Relaxed structures: AlNbO4

In AlNbO4, every Al atom was replaced by Ga or In. Each began in the structure of AlNbO4, and the atoms and the lattice relaxed within its symmetry.

AlNbO4 (I-4m2), relaxed in HSE06 (VASP):
{"group": "I-4m2", "cell": {"a": 3.792, "c": 9.458}, "sites": [["Al", "2a", 0, 0, 0], ["Nb", "2c", 0, 0.5, 0.25], ["O", "4e", 0, 0, 0.202], ["O", "4f", 0, 0.5, 0.0408]]}

AlNbO4 (I-4m2), relaxed in optB86b-vdW (VASP):
{"group": "I-4m2", "cell": {"a": 3.836, "c": 9.561}, "sites": [["Al", "2a", 0, 0, 0], ["Nb", "2c", 0, 0.5, 0.25], ["O", "4e", 0, 0, 0.1998], ["O", "4f", 0, 0.5, 0.0382]]}

AlNbO4 (I-4m2), relaxed in SCAN+rVV10 (VASP):
{"group": "I-4m2", "cell": {"a": 3.793, "c": 9.427}, "sites": [["Al", "2a", 0, 0, 0], ["Nb", "2c", 0, 0.5, 0.25], ["O", "4e", 0, 0, 0.2016], ["O", "4f", 0, 0.5, 0.0385]]}

GaNbO4 (I-4m2), relaxed in HSE06 (VASP):
{"group": "I-4m2", "cell": {"a": 3.804, "c": 10.025}, "sites": [["Ga", "2a", 0, 0, 0], ["Nb", "2c", 0, 0.5, 0.25], ["O", "4e", 0, 0, 0.2076], ["O", "4f", 0, 0.5, 0.051]]}

GaNbO4 (I-4m2), relaxed in optB86b-vdW (VASP):
{"group": "I-4m2", "cell": {"a": 3.859, "c": 10.067}, "sites": [["Ga", "2a", 0, 0, 0], ["Nb", "2c", 0, 0.5, 0.25], ["O", "4e", 0, 0, 0.2052], ["O", "4f", 0, 0.5, 0.0481]]}

GaNbO4 (I-4m2), relaxed in SCAN+rVV10 (VASP):
{"group": "I-4m2", "cell": {"a": 3.817, "c": 9.932}, "sites": [["Ga", "2a", 0, 0, 0], ["Nb", "2c", 0, 0.5, 0.25], ["O", "4e", 0, 0, 0.207], ["O", "4f", 0, 0.5, 0.0483]]}

InNbO4 (I-4m2), relaxed in HSE06 (VASP):
{"group": "I-4m2", "cell": {"a": 3.865, "c": 11.1}, "sites": [["In", "2a", 0, 0, 0], ["Nb", "2c", 0, 0.5, 0.25], ["O", "4e", 0, 0, 0.2189], ["O", "4f", 0, 0.5, 0.0696]]}

InNbO4 (I-4m2), relaxed in optB86b-vdW (VASP):
{"group": "I-4m2", "cell": {"a": 3.924, "c": 11.134}, "sites": [["In", "2a", 0, 0, 0], ["Nb", "2c", 0, 0.5, 0.25], ["O", "4e", 0, 0, 0.2166], ["O", "4f", 0, 0.5, 0.0672]]}

InNbO4 (I-4m2), relaxed in SCAN+rVV10 (VASP):
{"group": "I-4m2", "cell": {"a": 3.879, "c": 11.029}, "sites": [["In", "2a", 0, 0, 0], ["Nb", "2c", 0, 0.5, 0.25], ["O", "4e", 0, 0, 0.2181], ["O", "4f", 0, 0.5, 0.068]]}

GaNbO4 (I-4m2), held on the lattice of AlNbO4, relaxed in HSE06 (VASP):
{"group": "I-4m2", "cell": {"a": 3.792, "c": 9.458}, "sites": [["Ga", "2a", 0, 0, 0], ["Nb", "2c", 0, 0.5, 0.25], ["O", "4e", 0, 0, 0.2114], ["O", "4f", 0, 0.5, 0.0425]]}

GaNbO4 (I-4m2), held on the lattice of AlNbO4, relaxed in optB86b-vdW (VASP):
{"group": "I-4m2", "cell": {"a": 3.836, "c": 9.561}, "sites": [["Ga", "2a", 0, 0, 0], ["Nb", "2c", 0, 0.5, 0.25], ["O", "4e", 0, 0, 0.2091], ["O", "4f", 0, 0.5, 0.0401]]}

GaNbO4 (I-4m2), held on the lattice of AlNbO4, relaxed in SCAN+rVV10 (VASP):
{"group": "I-4m2", "cell": {"a": 3.793, "c": 9.427}, "sites": [["Ga", "2a", 0, 0, 0], ["Nb", "2c", 0, 0.5, 0.25], ["O", "4e", 0, 0, 0.2112], ["O", "4f", 0, 0.5, 0.0404]]}
